Relaxed structures: HfNi2Si2

In HfNi2Si2, one Si atom in 10 was replaced by Mn, Fe or Cu. All runs used one cell of 25 atoms, in which the atoms and the lattice relaxed.

Mn substituting for Si in HfNi2Si2 (I4/mmm), 1 in 10, spin-polarized, relaxed in r2SCAN:
{"group": "I4", "cell": {"a": 8.337, "c": 9.698}, "sites": [["Hf", "2a", 0, 0, 0.8017], ["Hf", "8c", 0.1007, 0.3027, 0.3009], ["Mn", "2a", 0, 0, 0.1837], ["Ni", "4b", 0, 0.5, 0.0515], ["Ni", "8c", 0.098, 0.7998, 0.5532], ["Ni", "8c", 0.1015, 0.7958, 0.0435], ["Si", "2a", 0, 0, 0.4197], ["Si", "8c", 0.1016, 0.3023, 0.9191], ["Si", "8c", 0.1028, 0.3006, 0.6814]]}

Mn substituting for Si in HfNi2Si2 (I4/mmm), 1 in 10, spin-polarized, relaxed in PBEsol:
{"group": "I4", "cell": {"a": 8.265, "c": 9.714}, "sites": [["Hf", "2a", 0, 0, 0.7992], ["Hf", "8c", 0.0992, 0.2965, 0.2982], ["Mn", "2a", 0, 0, 0.192], ["Ni", "4b", 0, 0.5, 0.0511], ["Ni", "8c", 0.0992, 0.7993, 0.5522], ["Ni", "8c", 0.0996, 0.8024, 0.0474], ["Si", "2a", 0, 0, 0.4195], ["Si", "8c", 0.0996, 0.3021, 0.918], ["Si", "8c", 0.1017, 0.3006, 0.681]]}

Mn substituting for Si in HfNi2Si2 (I4/mmm), 1 in 10, spin-polarized, relaxed in HSE06 (doubtful):
{"group": "I4", "cell": {"a": 8.375, "c": 9.693}, "sites": [["Hf", "2a", 0, 0, 0.802], ["Hf", "8c", 0.1014, 0.3052, 0.3017], ["Mn", "2a", 0, 0, 0.1826], ["Ni", "4b", 0, 0.5, 0.0499], ["Ni", "8c", 0.1009, 0.7931, 0.0421], ["Ni", "8c", 0.1011, 0.8006, 0.5543], ["Si", "2a", 0, 0, 0.4236], ["Si", "8c", 0.1009, 0.3005, 0.6808], ["Si", "8c", 0.1039, 0.3031, 0.9191]]}

Fe substituting for Si in HfNi2Si2 (I4/mmm), 1 in 10, spin-polarized, relaxed in r2SCAN:
{"group": "I4", "cell": {"a": 8.315, "c": 9.692}, "sites": [["Fe", "2a", 0, 0, 0.1874], ["Hf", "2a", 0, 0, 0.8007], ["Hf", "8c", 0.1003, 0.3003, 0.2999], ["Ni", "4b", 0, 0.5, 0.0511], ["Ni", "8c", 0.0986, 0.7999, 0.552], ["Ni", "8c", 0.1003, 0.7998, 0.0464], ["Si", "2a", 0, 0, 0.4182], ["Si", "8c", 0.1006, 0.3019, 0.9187], ["Si", "8c", 0.1021, 0.3005, 0.6809]]}

Fe substituting for Si in HfNi2Si2 (I4/mmm), 1 in 10, spin-polarized, relaxed in PBEsol:
{"group": "I4", "cell": {"a": 8.244, "c": 9.719}, "sites": [["Fe", "2a", 0, 0, 0.2025], ["Hf", "2a", 0, 0, 0.798], ["Hf", "8c", 0.0975, 0.2927, 0.296], ["Ni", "4b", 0, 0.5, 0.0499], ["Ni", "8c", 0.0978, 0.8052, 0.0488], ["Ni", "8c", 0.1005, 0.7984, 0.5518], ["Si", "2a", 0, 0, 0.4222], ["Si", "8c", 0.0989, 0.3009, 0.9174], ["Si", "8c", 0.1011, 0.301, 0.6803]]}

Fe substituting for Si in HfNi2Si2 (I4/mmm), 1 in 10, spin-polarized, relaxed in HSE06 (doubtful):
{"group": "I4", "cell": {"a": 8.318, "c": 9.75}, "sites": [["Fe", "2a", 0, 0, 0.1862], ["Hf", "2a", 0, 0, 0.8], ["Hf", "8c", 0.1006, 0.3013, 0.3011], ["Ni", "4b", 0, 0.5, 0.0499], ["Ni", "8c", 0.1, 0.7977, 0.0451], ["Ni", "8c", 0.1008, 0.8012, 0.5532], ["Si", "2a", 0, 0, 0.4194], ["Si", "8c", 0.1008, 0.301, 0.6812], ["Si", "8c", 0.1024, 0.3032, 0.918]]}

Cu substituting for Si in HfNi2Si2 (I4/mmm), 1 in 10, relaxed in r2SCAN:
{"group": "I4", "cell": {"a": 8.327, "c": 9.633}, "sites": [["Cu", "2a", 0, 0, 0.1969], ["Hf", "2a", 0, 0, 0.8002], ["Hf", "8c", 0.101, 0.3033, 0.3002], ["Ni", "4b", 0, 0.5, 0.0496], ["Ni", "8c", 0.0987, 0.8002, 0.0454], ["Ni", "8c", 0.0989, 0.7987, 0.5516], ["Si", "2a", 0, 0, 0.4221], ["Si", "8c", 0.1014, 0.3004, 0.9185], ["Si", "8c", 0.1035, 0.3013, 0.6798]]}

Cu substituting for Si in HfNi2Si2 (I4/mmm), 1 in 10, relaxed in PBEsol:
{"group": "I4", "cell": {"a": 8.297, "c": 9.622}, "sites": [["Cu", "2a", 0, 0, 0.1978], ["Hf", "2a", 0, 0, 0.8], ["Hf", "8c", 0.1009, 0.303, 0.3001], ["Ni", "4b", 0, 0.5, 0.0494], ["Ni", "8c", 0.0983, 0.801, 0.0455], ["Ni", "8c", 0.099, 0.7985, 0.5518], ["Si", "2a", 0, 0, 0.4224], ["Si", "8c", 0.1014, 0.3005, 0.9181], ["Si", "8c", 0.1038, 0.3016, 0.6798]]}

Cu substituting for Si in HfNi2Si2 (I4/mmm), 1 in 10, relaxed in HSE06:
{"group": "I4", "cell": {"a": 8.401, "c": 9.499}, "sites": [["Cu", "2a", 0, 0, 0.1951], ["Hf", "2a", 0, 0, 0.7994], ["Hf", "8c", 0.1014, 0.3046, 0.3008], ["Ni", "4b", 0, 0.5, 0.0498], ["Ni", "8c", 0.0987, 0.7982, 0.5511], ["Ni", "8c", 0.0994, 0.7978, 0.0449], ["Si", "2a", 0, 0, 0.4245], ["Si", "8c", 0.1013, 0.2997, 0.9206], ["Si", "8c", 0.1034, 0.3004, 0.678]]}
